Relaxed structures: W2C

One point defect at a time was put into W2C: C vacancy (site 2 of 2); W vacancy; B interstitial. The perfect cell has 27 atoms. Its lattice was held, and the atoms relaxed.

W2C (P-31m), relaxed in PBE (VASP):
{"group": "P-31m", "cell": {"a": 5.253, "c": 4.769}, "sites": [["C", "1a", 0, 0, 0], ["C", "2d", "1/3", "2/3", 0.5], ["W", "6k", 0, 0.3326, 0.2472]]}

A neutral C vacancy (site 2 of 2) in W2C (P-31m), 27-atom cell, relaxed in PBE (VASP):
{"group": "R32", "cell": {"a": 9.098, "c": 14.306}, "sites": [["C", "6c", 0, 0, 0.1635], ["C", "9d", 0, 0.3355, 0], ["C", "9e", 0, 0.6691, 0.5], ["W", "18f", 0.1049, 0.212, 0.583], ["W", "18f", 0.108, 0.5552, 0.5856], ["W", "18f", 0.1108, 0.5553, 0.9166]]}

A neutral W vacancy in W2C (P-31m), 27-atom cell, relaxed in PBE (VASP):
26
Lattice="-2.6265 -4.5492 4.7686 5.2529 0 4.7686 -2.6265 4.5492 4.7686" pbc="T T T"
W -1.78 -3.083 3.49
W 0.895 1.55 3.505
W 0.839 -1.486 3.621
W -1.706 -0.016 3.621
W 3.482 -0.005 3.623
W -1.745 3.013 3.623
C -2.604 -4.51 4.795
C -0.011 -0.019 4.828
W 1.762 0.017 5.913
W -0.866 1.535 5.913
C 0.003 -2.979 7.101
C -2.581 -1.487 7.101
C 2.617 -1.494 7.133
C -2.602 1.519 7.133
C 2.637 1.5 7.194
C -0.019 3.034 7.194
W 0.861 1.491 8.34
W 0.911 -1.599 8.39
W -1.84 -0.011 8.39
C -0.023 -0.041 9.483
W 1.73 -2.985 10.736
W -0.873 -1.512 10.743
W -3.45 0.005 10.736
W 1.721 -0.012 10.738
W -0.871 1.484 10.738
W 1.762 3.051 10.716

A neutral B interstitial in W2C (P-31m), 27-atom cell, relaxed in PBE (VASP):
{"group": "R-3m", "cell": {"a": 9.098, "c": 14.306}, "sites": [["B", "3b", 0, 0, 0.5], ["C", "3a", 0, 0, 0], ["C", "6c", 0, 0, 0.3288], ["C", "18g", 0, 0.332, 0.5], ["W", "18h", 0.1066, 0.5533, 0.2539], ["W", "18h", 0.1085, 0.217, 0.9153], ["W", "18h", 0.1102, 0.2204, 0.2488]]}
